Relaxed structures: KAlS2

In KAlS2, a fraction x of the S atoms was replaced by Se. Every composition used one cell of 8 atoms with 4 of these sites, and the atoms and the lattice relaxed.

KAlS2 (C2), relaxed in vdW-DF3-opt2 (Quantum ESPRESSO):
{"group": "C2", "cell": {"a": 11.954, "b": 6.809, "c": 5.838, "beta": 101.55}, "sites": [["Al", "2a", 0, 0.5906, 0], ["Al", "2b", 0, 0.5931, 0.5], ["K", "4c", 0.1725, 0.9857, 0.2894], ["S", "4c", 0.1017, 0.7785, 0.7918], ["S", "4c", 0.1106, 0.4268, 0.2973]]}

KAlS2 (C2), relaxed in WC (SIESTA):
{"group": "C2", "cell": {"a": 11.901, "b": 7.003, "c": 5.873, "beta": 101.95}, "sites": [["Al", "2a", 0, 0.5894, 0], ["Al", "2b", 0, 0.591, 0.5], ["K", "4c", 0.1698, 0.9923, 0.2866], ["S", "4c", 0.1028, 0.7729, 0.7931], ["S", "4c", 0.1115, 0.4273, 0.2984]]}

K2Al2SeS3 (P1), relaxed in PBEsol (our DFT code):
8
Lattice="6.0203 -3.5811 -0.0873 6.01 3.5646 -0.0314 -1.4127 0.0468 5.7197" pbc="T T T"
Al 5.997 0.604 -0.053
S 4.458 1.847 1.058
S 6.887 -0.519 1.685
K 1.535 0.028 1.716
Al 5.302 0.641 2.775
S 3.763 -0.516 3.927
K 9.047 0.01 3.95
Se 6.181 2.043 4.517

K2Al2SeS3 (P1), relaxed in WC (SIESTA):
8
Lattice="6.0009 -3.5584 -0.0461 6.0028 3.5626 -0.011 -1.38 0.0271 5.7886" pbc="T T T"
S 4.432 1.853 1.111
S 6.921 -0.499 1.72
K 1.562 0 1.736
Al 5.309 0.64 2.833
S 3.768 -0.527 4.007
K 9.012 -0.005 4.083
Se 6.198 2.062 4.587
Al 4.605 0.642 5.762

KAlSeS (C2), unstable to distortion according to a learned potential, relaxed in PBEsol (our DFT code) (doubtful: two programs disagree under PBEsol):
{"group": "C2", "cell": {"a": 12.179, "b": 7.09, "c": 5.922, "beta": 99.48}, "sites": [["Al", "2a", 0, 0.597, 0], ["Al", "2b", 0, 0.5978, 0.5], ["K", "4c", 0.1734, 0.9805, 0.2717], ["S", "4c", 0.0953, 0.7765, 0.7825], ["Se", "4c", 0.1195, 0.4284, 0.2911]]}

KAlSeS (C2), unstable to distortion according to a learned potential, relaxed in WC (SIESTA):
{"group": "C2", "cell": {"a": 12.181, "b": 7.075, "c": 5.989, "beta": 99.01}, "sites": [["Al", "2a", 0, 0.5972, 0], ["Al", "2b", 0, 0.5979, 0.5], ["K", "4c", 0.1776, 0.9793, 0.2667], ["S", "4c", 0.0958, 0.778, 0.7807], ["Se", "4c", 0.1209, 0.428, 0.2891]]}

K2Al2Se3S (P1), relaxed in PBEsol (our DFT code):
8
Lattice="6.1124 -3.6172 0.0988 6.104 3.6023 0.0842 -1.2933 -0.0105 5.88" pbc="T T T"
S 4.536 1.765 1.229
Se 7.303 -0.409 1.83
K 1.698 -0.065 1.768
Al 5.487 0.667 2.954
Se 3.95 -0.689 4.157
K 9.021 -0.091 4.626
Se 6.23 2.154 4.692
Al 4.816 0.645 5.928

K2Al2Se3S (P1), relaxed in WC (SIESTA):
8
Lattice="6.1277 -3.5905 0.1158 6.1281 3.5909 0.099 -1.2836 -0.0135 5.953" pbc="T T T"
S 4.561 1.796 1.276
K 1.721 -0.088 1.78
Se 7.338 -0.411 1.865
Al 5.511 0.672 3.012
Se 3.943 -0.672 4.232
K 9.055 -0.111 4.683
Se 6.274 2.165 4.767
Al 4.845 0.651 6.024

KAlSe2 (C2), relaxed in vdW-DF3-opt2 (Quantum ESPRESSO):
{"group": "C2", "cell": {"a": 12.458, "b": 7.051, "c": 6.135, "beta": 101.98}, "sites": [["Al", "2a", 0, 0.5939, 0], ["Al", "2b", 0, 0.5935, 0.5], ["K", "4c", 0.1689, 0.9783, 0.2928], ["Se", "4c", 0.1052, 0.7862, 0.7936], ["Se", "4c", 0.1144, 0.4246, 0.299]]}

KAlSe2 (C2), relaxed in WC (SIESTA):
{"group": "C2", "cell": {"a": 12.413, "b": 7.291, "c": 6.164, "beta": 102.73}, "sites": [["Al", "2a", 0, 0.5918, 0], ["Al", "2b", 0, 0.591, 0.5], ["K", "4c", 0.1638, 0.9875, 0.2915], ["Se", "4c", 0.1063, 0.7788, 0.7963], ["Se", "4c", 0.1151, 0.4252, 0.3015]]}
